In2Ga3N2Sb3 (R3m)

This crystal was derived from In2Al3P2Sb3 (R3m; itself made from AlSb by substitution) by replacing Al by Ga, then replacing P by N.

We optimised the atoms and lattice with plane-wave r2SCAN in VASP, keeping the symmetry. For comparison we relaxed it with PBEsol (VASP) and the machine-learned potential PET-MAD-S 1.6.

Computing times, on virtual CPUs of a shared AMD EPYC server
Method | k-points | One run
r2SCAN (VASP) | 8×8×8 | 3.6 min on 12 CPUs
PBEsol (VASP) | 8×8×8 | 2.9 min on 6 CPUs
HSE06 (VASP) | 5×5×5 | 2 h on 16 CPUs
PET-MAD-S 1.6 | n/a | under 1 s on 1 CPU
One run is the wall time to compute the 10-atom cell from scratch, at fixed geometry with those k-points, plus any analysis of its bands, orbitals and charges, which differs between methods.

A machine-learned potential finds that this structure, once disturbed, distorts and gains at least 133 meV per atom. The density of states is a broadened average over interpolated bands, and can be 20% or more from the value at the Fermi level itself.

The crystal is trigonal (R3m). Its primitive cell in POSCAR format:
In2Ga3N2Sb3
1.0
-4.0005 0 0
2.0002 -3.4645 0
2.0002 1.1548 16.8599
Ga N In Sb
3 2 2 3
Direct
0.1652 0.5826 0.7478
0.6322 0.8161 0.4483
0.8167 0.4084 0.2251
0.4831 0.2415 0.7246
0.708 0.854 0.562
0.9967 0.9984 0.9951
0.398 0.199 0.5969
0.273 0.6365 0.9095
0.9198 0.4599 0.3797
0.1072 0.0536 0.1608

At 0 K, PET-MAD-S 1.6 finds it unstable against strain. In r2SCAN it is unstable against its elements.

Formation energy (eV/atom): r2SCAN gives 0.148, PBEsol gives 0.212, PET-MAD-S 1.6 gives 0.136
Volume per atom (Å³): r2SCAN gives 23.37, PBEsol gives 23.00, PET-MAD-S 1.6 gives 23.15
Density of states at E_F (states/eV per atom): r2SCAN gives 0.18, PBEsol gives 0.24

It has no band gap in r2SCAN.